Relaxed structures: HfZrV2Se8

Sheets with different numbers of (100) layers were taken from layered HfZrV2Se8, stacked as in the bulk. Indices refer to the conventional cell of the ordered crystal (C2/m). Each sheet stands free in vacuum, and its atoms and in-plane lattice relaxed.

HfZrV2Se8 (C2/m), spin-polarized, relaxed in rVV10:
{"group": "C2/m", "cell": {"a": 13.773, "b": 3.634, "c": 12.632, "beta": 117.02}, "sites": [["Hf", "2d", 0, 0.5, 0.5], ["Se", "4i", 0.1257, 0.5, 0.3887], ["Se", "4i", 0.1267, 0.5, 0.888], ["Se", "4i", 0.1305, 0, 0.6532], ["Se", "4i", 0.132, 0, 0.1553], ["V", "4i", 0, 0, 0.2495], ["Zr", "2b", 0, 0.5, 0]]}

A sheet of HfZrV2Se8 (C2/m), 1 layer, spin-polarized, relaxed in r2SCAN+D3(BJ):
12
Lattice="12.4797 0 0 0 3.5932 0 0 0 16.2394" pbc="T T F"
Se 1.117 0 6.515
Se 7.329 0 6.529
Se 4.071 1.797 6.607
Se 10.291 1.797 6.593
V 3.121 0 8.124
V 9.359 0 8.116
Zr 0 1.797 8.12
Hf 6.24 1.797 8.12
Se 2.189 1.797 9.646
Se 8.409 1.797 9.632
Se 5.15 0 9.71
Se 11.363 0 9.725

A sheet of HfZrV2Se8 (C2/m), 1 layer, spin-polarized, relaxed in rVV10:
12
Lattice="12.5891 0 0 0 3.6194 0 0 0 16.2394" pbc="T T F"
Se 1.136 0 6.486
Se 7.409 0 6.501
Se 4.104 1.81 6.577
Se 10.384 1.81 6.563
V 3.141 0 8.122
V 9.448 0 8.117
Zr 0 1.81 8.12
Hf 6.295 1.81 8.12
Se 5.18 0 9.738
Se 2.205 1.81 9.677
Se 8.485 1.81 9.662
Se 11.453 0 9.753

A sheet of HfZrV2Se8 (C2/m), 2 layers, spin-polarized, relaxed in r2SCAN+D3(BJ):
24
Lattice="12.4787 0 0 0 3.5915 0 0 0 22.3743" pbc="T T F"
Se 1.126 0 6.502
Se 7.336 0 6.522
Se 4.06 1.796 6.606
Se 10.276 1.796 6.591
V 3.121 0 8.144
V 9.364 0 8.14
Hf 6.235 1.796 8.094
Zr 12.473 1.796 8.089
Se 2.171 1.796 9.644
Se 8.394 1.796 9.631
Se 5.152 0 9.69
Se 11.371 0 9.705
Se 0.919 0 12.731
Se 7.175 0 12.743
Se 4.198 1.796 12.669
Se 10.417 1.796 12.684
V 6.205 1.796 14.234
V 12.448 1.796 14.23
Zr 3.096 0 14.286
Hf 9.335 0 14.28
Se 5.293 0 15.783
Se 11.509 0 15.769
Se 1.964 1.796 15.872
Se 8.233 1.796 15.852

A sheet of HfZrV2Se8 (C2/m), 2 layers, spin-polarized, relaxed in rVV10:
24
Lattice="12.6017 0 0 0 3.6252 0 0 0 22.3743" pbc="T T F"
Se 1.149 0 6.467
Se 7.425 0 6.487
Se 4.089 1.813 6.574
Se 10.371 1.813 6.56
Hf 6.296 1.813 8.074
Zr 12.597 1.813 8.067
V 3.155 0 8.154
V 9.468 0 8.153
Se 5.194 0 9.711
Se 11.48 0 9.723
Se 2.182 1.813 9.671
Se 8.471 1.813 9.659
Se 0.939 0 12.703
Se 7.251 0 12.715
Se 4.242 1.813 12.651
Se 10.529 1.813 12.663
V 6.255 1.813 14.221
V 12.567 1.813 14.22
Zr 3.126 0 14.307
Hf 9.427 0 14.3
Se 5.351 0 15.814
Se 11.633 0 15.8
Se 1.972 1.813 15.908
Se 8.297 1.813 15.887
